Crystal record: Be3ZnSTe2Se (Cm)

This crystal was derived from Cd3ZnSSe3 (R3m; itself made from Cd3ZnSe4 by substitution) by replacing Cd by Be, then replacing 66.7% of the Se by Te in an ordered pattern.

We optimised the atoms and lattice with plane-wave PBE, keeping the symmetry. For comparison we relaxed it with the machine-learned potential MACE-MPA-0+D3(BJ) and r2SCAN+rVV10.

Computing times, on virtual CPUs of a shared Intel Xeon (Granite Rapids) server
Method | k-points | One run
PBE | 5×5×5 | 72 s on 1 CPU
r2SCAN+rVV10 | 5×5×5 | 55 s on 1 CPU
MACE-MPA-0+D3(BJ) | n/a | under 1 s on 1 CPU
One run is the wall time to compute the 8-atom cell from scratch, at fixed geometry with those k-points, plus any analysis of its bands, orbitals and charges, which differs between methods.

Spin-orbit coupling is left out of the properties listed below, though the crystal holds Te. The formation energy's elemental references include the S8 molecule.

Property | PBE | MACE-MPA-0+D3(BJ) | r2SCAN+rVV10
Band gap (eV) | 1.58 | n/a | 1.90
Formation energy (eV/atom) | −0.552 | −0.530 | −0.687
Volume per atom (Å³) | 20.68 | 20.07 | 20.22
Mean static permittivity | 9.3 | n/a | n/a
Bulk modulus (GPa) | 63 | 72 | 69
Harmonic-mean electron mass (m_e) | 0.288 | n/a | 0.317

In PBE the gap is direct; the valence edge is mainly Te p; the conduction edge is mainly Zn s and Be s.

At 0 K, PBE finds no imaginary vibration at the zone centre. Its PBE energy of mixing from Be3ZnSSe3 and Be3ZnSTe3 in the R3m structure is +20 meV/atom.

data_Be3ZnSTe2Se
_symmetry_space_group_name_H-M 'Cm'
_symmetry_Int_Tables_number 8
_cell_length_a 7.79
_cell_length_b 7.757
_cell_length_c 5.475
_cell_angle_alpha 90
_cell_angle_beta 90.16
_cell_angle_gamma 90
loop_
_atom_site_label
_atom_site_fract_x
_atom_site_fract_y
_atom_site_fract_z
S1 0.7357 0 0.2618
Zn1 0.9929 0 0.0279
Te1 0.0004 0.2602 0.7375
Se1 0.2639 0 0.2608
Be1 0.2496 0.2581 0.4735
Be2 0.5074 0 0.0275